Relaxed structures: TaSiC2

One point defect at a time was put into TaSiC2: C vacancy (site 6 of 6); Si vacancy (site 2 of 3); H interstitial. The perfect cell has 36 atoms. Its lattice was held, and the atoms relaxed.

A neutral C vacancy (site 6 of 6) in TaSiC2 (P3m1), 36-atom cell, relaxed in PBEsol (VASP):
{"group": "P31m", "cell": {"a": 5.566, "c": 16.322}, "sites": [["C", "1a", 0, 0, 0.303], ["C", "2b", "1/3", "2/3", 0.2974], ["C", "2b", "1/3", "2/3", 0.9792], ["C", "3c", 0, 0.3205, 0.1149], ["C", "3c", 0, 0.3309, 0.6101], ["C", "3c", 0, 0.6656, 0.4558], ["C", "3c", 0, 0.6797, 0.7931], ["Si", "3c", 0, 0.3302, 0.9908], ["Si", "3c", 0, 0.3325, 0.493], ["Si", "3c", 0, 0.6634, 0.3356], ["Ta", "1a", 0, 0, 0.1728], ["Ta", "1a", 0, 0, 0.8638], ["Ta", "2b", "1/3", "2/3", 0.1619], ["Ta", "2b", "1/3", "2/3", 0.8441], ["Ta", "3c", 0, 0.6634, 0.6674]]}

A neutral Si vacancy (site 2 of 3) in TaSiC2 (P3m1), 36-atom cell, relaxed in PBEsol (VASP):
{"group": "P31m", "cell": {"a": 5.566, "c": 16.322}, "sites": [["C", "1a", 0, 0, 0.1214], ["C", "1a", 0, 0, 0.6112], ["C", "2b", "1/3", "2/3", 0.1237], ["C", "2b", "1/3", "2/3", 0.6073], ["C", "3c", 0, 0.3334, 0.7867], ["C", "3c", 0, 0.39, 0.4525], ["C", "3c", 0, 0.6666, 0.9735], ["C", "3c", 0, 0.6704, 0.303], ["Si", "1a", 0, 0, 0.0023], ["Si", "2b", "1/3", "2/3", 0.0019], ["Si", "2b", "1/3", "2/3", 0.4921], ["Si", "3c", 0, 0.3298, 0.3414], ["Ta", "3c", 0, 0.3285, 0.6584], ["Ta", "3c", 0, 0.6659, 0.8385], ["Ta", "3c", 0, 0.6685, 0.1743]]}

A neutral H interstitial in TaSiC2 (P3m1), 36-atom cell, relaxed in PBEsol (VASP):
37
Lattice="4.8203 -2.783 0 4.8203 2.783 0 0 0 16.3218" pbc="T T T"
Si 6.43 -0.001 0.079
C 1.613 -0.907 0.476
C 4.807 -0.942 0.476
C 3.224 1.85 0.475
Ta 4.829 -0.924 2.647
Ta 8.029 -0.924 2.647
Ta 6.429 1.848 2.647
C 3.22 -1.853 3.49
C 1.609 0.922 3.49
C 4.815 0.932 3.486
Ta 6.42 -1.856 5.534
Ta 3.211 -1.848 5.534
Ta 4.82 0.929 5.533
C 3.21 0.006 6.427
C 6.425 0.002 6.426
C 9.635 0.001 6.427
Si 4.815 -2.777 8.3
Si 3.206 0.003 8.3
Si 6.424 0.003 8.3
C 3.208 -1.853 8.88
C 6.423 -1.851 8.88
C 4.813 0.933 8.863
Si 6.423 -1.845 10.818
Si 4.808 0.936 10.772
Si 8.024 0.927 10.818
C 4.812 -0.904 11.323
C 6.403 1.853 11.323
C 3.222 1.852 11.351
Ta 4.791 -1.082 13.431
Ta 1.727 -0.823 13.431
Ta 7.861 -0.827 13.483
C 3.327 0.09 14.324
C 4.8 2.641 14.324
C 6.262 0.096 14.434
H 5.259 0.675 14.459
Si 3.221 0.007 16.283
Si 4.819 2.774 16.283
